Relaxed structures: Ga4TeSe3

A uniaxial stress strained Ga4TeSe3 along [1-100]. Positive strain is tensile. Indices refer to the conventional cell of the ordered crystal (P63mc). The atoms and the rest of the lattice relaxed, so that the only stress is the imposed one.

Ga4TeSe3 (P63mc), relaxed in rev-vdW-DF2 (Quantum ESPRESSO):
{"group": "P6_3mc", "cell": {"a": 3.875, "c": 32.4}, "sites": [["Ga", "2a", 0, 0, 0.0413], ["Ga", "2a", 0, 0, 0.4656], ["Ga", "2b", "1/3", "2/3", 0.209], ["Ga", "2b", "1/3", "2/3", 0.2843], ["Se", "2a", 0, 0, 0.1737], ["Se", "2b", "1/3", "2/3", 0.4303], ["Se", "2b", "1/3", "2/3", 0.5764], ["Te", "2a", 0, 0, 0.3269]]}

Ga4TeSe3 (P63mc), relaxed in LDA (SIESTA):
{"group": "P6_3mc", "cell": {"a": 3.831, "c": 31.678}, "sites": [["Ga", "2a", 0, 0, 0.0417], ["Ga", "2a", 0, 0, 0.4655], ["Ga", "2b", "1/3", "2/3", 0.2085], ["Ga", "2b", "1/3", "2/3", 0.2845], ["Se", "2a", 0, 0, 0.1725], ["Se", "2b", "1/3", "2/3", 0.4294], ["Se", "2b", "1/3", "2/3", 0.5776], ["Te", "2a", 0, 0, 0.3278]]}

Ga4TeSe3 (P63mc), +0.5% uniaxial strain along [1-100], relaxed in rev-vdW-DF2 (Quantum ESPRESSO):
{"group": "Cmc2_1", "cell": {"a": 3.871, "b": 6.746, "c": 32.357}, "sites": [["Ga", "4a", 0, 0.0002, 0.5344], ["Ga", "4a", 0, 0.0002, 0.4586], ["Ga", "4a", 0, 0.3327, 0.2157], ["Ga", "4a", 0, 0.3331, 0.2911], ["Se", "4a", 0, 0.0002, 0.3263], ["Se", "4a", 0, 0.3326, 0.9236], ["Se", "4a", 0, 0.3326, 0.0696], ["Te", "4a", 0, 0.0001, 0.1731]]}

Ga4TeSe3 (P63mc), +0.5% uniaxial strain along [1-100], relaxed in LDA (SIESTA):
{"group": "Cmc2_1", "cell": {"a": 3.826, "b": 6.668, "c": 31.626}, "sites": [["Ga", "4a", 0, 0.0004, 0.5345], ["Ga", "4a", 0, 0.0008, 0.4581], ["Ga", "4a", 0, 0.334, 0.2155], ["Ga", "4a", 0, 0.3345, 0.2916], ["Se", "4a", 0, 0.0017, 0.3276], ["Se", "4a", 0, 0.332, 0.9223], ["Se", "4a", 0, 0.3323, 0.0706], ["Te", "4a", 0, 0.0015, 0.1723]]}

Ga4TeSe3 (P63mc), +1% uniaxial strain along [1-100], relaxed in rev-vdW-DF2 (Quantum ESPRESSO):
{"group": "Cmc2_1", "cell": {"a": 3.868, "b": 6.779, "c": 32.323}, "sites": [["Ga", "4a", 0, 0.0004, 0.5344], ["Ga", "4a", 0, 0.0005, 0.4585], ["Ga", "4a", 0, 0.332, 0.2157], ["Ga", "4a", 0, 0.3328, 0.2912], ["Se", "4a", 0, 0.0004, 0.3263], ["Se", "4a", 0, 0.3318, 0.9236], ["Se", "4a", 0, 0.3319, 0.0696], ["Te", "4a", 0, 0.0003, 0.1732]]}

Ga4TeSe3 (P63mc), +1% uniaxial strain along [1-100], relaxed in LDA (SIESTA):
{"group": "Cmc2_1", "cell": {"a": 3.822, "b": 6.701, "c": 31.605}, "sites": [["Ga", "4a", 0, 0.001, 0.5347], ["Ga", "4a", 0, 0.0012, 0.4583], ["Ga", "4a", 0, 0.3316, 0.2153], ["Ga", "4a", 0, 0.3319, 0.2915], ["Se", "4a", 0, 0.0003, 0.8274], ["Se", "4a", 0, 0.331, 0.9225], ["Se", "4a", 0, 0.3312, 0.0707], ["Te", "4a", 0, 0.0002, 0.6722]]}

Ga4TeSe3 (P63mc), +1.5% uniaxial strain along [1-100], relaxed in rev-vdW-DF2 (Quantum ESPRESSO):
{"group": "Cmc2_1", "cell": {"a": 3.864, "b": 6.813, "c": 32.27}, "sites": [["Ga", "4a", 0, 0.0006, 0.5344], ["Ga", "4a", 0, 0.0007, 0.4584], ["Ga", "4a", 0, 0.3314, 0.2157], ["Ga", "4a", 0, 0.3325, 0.2914], ["Se", "4a", 0, 0.0005, 0.3264], ["Se", "4a", 0, 0.3311, 0.9235], ["Se", "4a", 0, 0.3312, 0.0695], ["Te", "4a", 0, 0.0004, 0.1733]]}

Ga4TeSe3 (P63mc), +1.5% uniaxial strain along [1-100], relaxed in LDA (SIESTA):
{"group": "Cmc2_1", "cell": {"a": 3.818, "b": 6.735, "c": 31.536}, "sites": [["Ga", "4a", 0, 0.0017, 0.5346], ["Ga", "4a", 0, 0.002, 0.458], ["Ga", "4a", 0, 0.3311, 0.2154], ["Ga", "4a", 0, 0.3322, 0.2917], ["Se", "4a", 0, 0.0004, 0.3276], ["Se", "4a", 0, 0.3296, 0.9223], ["Se", "4a", 0, 0.33, 0.0706], ["Te", "4a", 0, 0.0001, 0.1723]]}

Ga4TeSe3 (P63mc), +1.5% uniaxial strain along [1-100], other dimensions held, relaxed in rev-vdW-DF2 (Quantum ESPRESSO):
{"group": "Cmc2_1", "cell": {"a": 3.875, "b": 6.813, "c": 32.404}, "sites": [["Ga", "4a", 0, 0.0034, 0.4585], ["Ga", "4a", 0, 0.0034, 0.5343], ["Ga", "4a", 0, 0.3303, 0.2158], ["Ga", "4a", 0, 0.331, 0.2913], ["Se", "4a", 0, 0.0012, 0.8262], ["Se", "4a", 0, 0.3288, 0.0692], ["Se", "4a", 0, 0.3289, 0.9238], ["Te", "4a", 0, 0.0014, 0.6735]]}

Ga4TeSe3 (P63mc), +1.5% uniaxial strain along [1-100], other dimensions held, relaxed in LDA (SIESTA):
{"group": "Cmc2_1", "cell": {"a": 3.831, "b": 6.735, "c": 31.678}, "sites": [["Ga", "4a", 0, 0.0052, 0.4581], ["Ga", "4a", 0, 0.0054, 0.5344], ["Ga", "4a", 0, 0.3289, 0.2156], ["Ga", "4a", 0, 0.3302, 0.2916], ["Se", "4a", 0, 0.0017, 0.8273], ["Se", "4a", 0, 0.3267, 0.0702], ["Se", "4a", 0, 0.3269, 0.9226], ["Te", "4a", 0, 0.0025, 0.6727]]}
